Relaxed structures: ScCoP

One point defect at a time was put into ScCoP: Sc vacancy; Co vacancy; H interstitial. The perfect cell has 24 atoms. Its lattice was held, and the atoms relaxed.

ScCoP (Pnma), relaxed in r2SCAN:
{"group": "Pnma", "cell": {"a": 6.25, "b": 3.735, "c": 6.936}, "sites": [["Co", "4c", 0.1456, 0.75, 0.5608], ["P", "4c", 0.2197, 0.25, 0.3868], ["Sc", "4c", 0.0157, 0.75, 0.186]]}

ScCoP (Pnma), relaxed in PBEsol:
{"group": "Pnma", "cell": {"a": 6.196, "b": 3.708, "c": 6.902}, "sites": [["Co", "4c", 0.1463, 0.75, 0.5612], ["P", "4c", 0.2196, 0.25, 0.3853], ["Sc", "4c", 0.016, 0.75, 0.1847]]}

A neutral Sc vacancy in ScCoP (Pnma), 24-atom cell, relaxed in r2SCAN:
23
Lattice="-6.2499 3.7352 0 6.2499 3.7352 0 0 3.7352 -6.9365" pbc="T T T"
Co -2.197 8.404 -6.486
Co 4.039 8.404 -6.517
P 1.748 4.669 -6.207
P 1.801 8.404 -6.112
Sc -0.109 6.556 -5.661
Sc -0.109 10.252 -5.661
Sc 3.03 6.474 -4.704
Sc -3.219 6.599 -4.704
P -1.389 4.669 -4.285
P -1.328 8.404 -4.118
Co 0.882 4.669 -3.919
Co 0.932 8.404 -3.917
Co -0.872 2.831 -3.054
Co -0.872 6.507 -3.054
P 1.379 2.838 -2.661
P 1.379 6.5 -2.661
Sc -3.039 4.669 -2.167
Sc 0.015 0.934 -1.36
Sc 0.144 4.669 -1.274
P -1.806 2.778 -0.825
P -1.806 6.56 -0.825
Co -4.04 2.802 -0.439
Co 2.21 2.801 -0.439

A neutral Sc vacancy in ScCoP (Pnma), 24-atom cell, relaxed in PBEsol:
23
Lattice="-6.196 3.7082 0 6.196 3.7082 0 0 3.7082 -6.9024" pbc="T T T"
Co -2.174 8.343 -6.456
Co 4.006 8.343 -6.491
P 1.731 4.635 -6.164
P 1.781 8.343 -6.072
Sc -0.114 6.511 -5.643
Sc -0.114 10.176 -5.643
Sc 3 6.429 -4.675
Sc -3.196 6.549 -4.675
P -1.377 4.635 -4.274
P -1.324 8.343 -4.107
Co 0.886 4.635 -3.903
Co 0.928 8.343 -3.889
Co -0.871 2.813 -3.034
Co -0.871 6.457 -3.034
P 1.373 2.821 -2.636
P 1.373 6.449 -2.636
Sc -3.008 4.635 -2.168
Sc 0.029 0.927 -1.34
Sc 0.14 4.635 -1.259
P -1.789 2.754 -0.841
P -1.789 6.516 -0.841
Co -4.008 2.777 -0.436
Co 2.188 2.786 -0.436

A neutral Co vacancy in ScCoP (Pnma), 24-atom cell, spin-polarized, relaxed in r2SCAN:
23
Lattice="-6.2499 3.7352 0 6.2499 3.7352 0 0 3.7352 -6.9365" pbc="T T T"
Co 4.025 8.404 -6.46
P 1.715 4.669 -6.227
P 1.73 8.404 -6.143
Sc -0.075 6.507 -5.633
Sc -0.075 10.302 -5.633
Sc 3.058 6.477 -4.828
Sc -3.192 6.596 -4.828
P -1.391 4.669 -4.243
P -1.322 8.404 -4.132
Co 0.946 4.669 -3.897
Co 0.973 8.404 -3.915
Co -0.922 2.823 -3.038
Co -0.922 6.515 -3.038
P 1.375 2.812 -2.692
P 1.375 6.526 -2.692
Sc -3.046 4.669 -2.089
Sc 3.2 4.669 -2.13
Sc 0.073 0.934 -1.336
Sc 0.073 4.669 -1.296
P -1.75 2.805 -0.777
P -1.75 6.533 -0.777
Co -4.067 2.769 -0.46
Co 2.183 2.834 -0.46

A neutral Co vacancy in ScCoP (Pnma), 24-atom cell, spin-polarized, relaxed in PBEsol:
23
Lattice="-6.196 3.7082 0 6.196 3.7082 0 0 3.7082 -6.9024" pbc="T T T"
Co 3.991 8.343 -6.434
P 1.719 4.635 -6.195
P 1.728 8.343 -6.094
Sc -0.079 6.464 -5.612
Sc -0.079 10.223 -5.612
Sc 3.021 6.411 -4.785
Sc -3.175 6.567 -4.785
P -1.38 4.635 -4.232
P -1.31 8.343 -4.121
Co 0.892 4.635 -3.875
Co 0.961 8.343 -3.893
Co -0.899 2.804 -3.026
Co -0.899 6.466 -3.026
P 1.371 2.798 -2.677
P 1.371 6.472 -2.677
Sc -3.017 4.635 -2.109
Sc 3.188 4.635 -2.144
Sc 0.087 0.927 -1.314
Sc 0.068 4.635 -1.277
P -1.744 2.789 -0.779
P -1.744 6.482 -0.779
Co -4.037 2.74 -0.452
Co 2.16 2.823 -0.452

A neutral H interstitial in ScCoP (Pnma), 24-atom cell, relaxed in r2SCAN:
25
Lattice="-6.2499 3.7352 0 6.2499 3.7352 0 0 3.7352 -6.9365" pbc="T T T"
Co -2.21 8.404 -6.513
Co 4.061 8.404 -6.532
P 1.758 8.404 -6.251
P 1.763 4.669 -6.14
Sc -0.082 6.549 -5.657
Sc -0.082 10.259 -5.657
Sc -3.213 6.524 -4.756
Sc 3.036 6.55 -4.756
P -1.344 4.669 -4.271
P -1.362 8.404 -4.258
H -3.718 4.669 -4.015
Co 0.913 4.669 -3.897
Co 0.986 8.404 -3.875
Co -0.89 2.808 -3.061
Co -0.89 6.53 -3.061
P 1.373 2.838 -2.646
P 1.373 6.5 -2.646
Sc -3.008 4.669 -2.174
Sc 3.239 4.669 -2.182
Sc 0.115 0.934 -1.29
Sc 0.075 4.669 -1.293
P -1.737 2.799 -0.786
P -1.737 6.539 -0.786
Co -4.015 2.816 -0.431
Co 2.235 2.787 -0.431

A neutral H interstitial in ScCoP (Pnma), 24-atom cell, relaxed in PBEsol:
25
Lattice="-6.196 3.7082 0 6.196 3.7082 0 0 3.7082 -6.9024" pbc="T T T"
Co -2.184 8.343 -6.479
Co 4.027 8.343 -6.496
P 1.746 8.343 -6.2
P 1.746 4.635 -6.103
Sc -0.084 6.498 -5.636
Sc -0.084 10.189 -5.636
Sc -3.186 6.484 -4.726
Sc 3.01 6.495 -4.726
P -1.34 4.635 -4.255
P -1.347 8.343 -4.248
H -3.662 4.635 -4.012
Co 0.913 4.635 -3.875
Co 0.958 8.343 -3.857
Co -0.887 2.786 -3.042
Co -0.887 6.484 -3.042
P 1.362 2.811 -2.628
P 1.362 6.459 -2.628
Sc -2.982 4.635 -2.168
Sc 3.212 4.635 -2.179
Sc 0.115 0.927 -1.273
Sc 0.08 4.635 -1.279
P -1.722 2.778 -0.793
P -1.722 6.492 -0.793
Co -3.985 2.795 -0.43
Co 2.211 2.767 -0.43
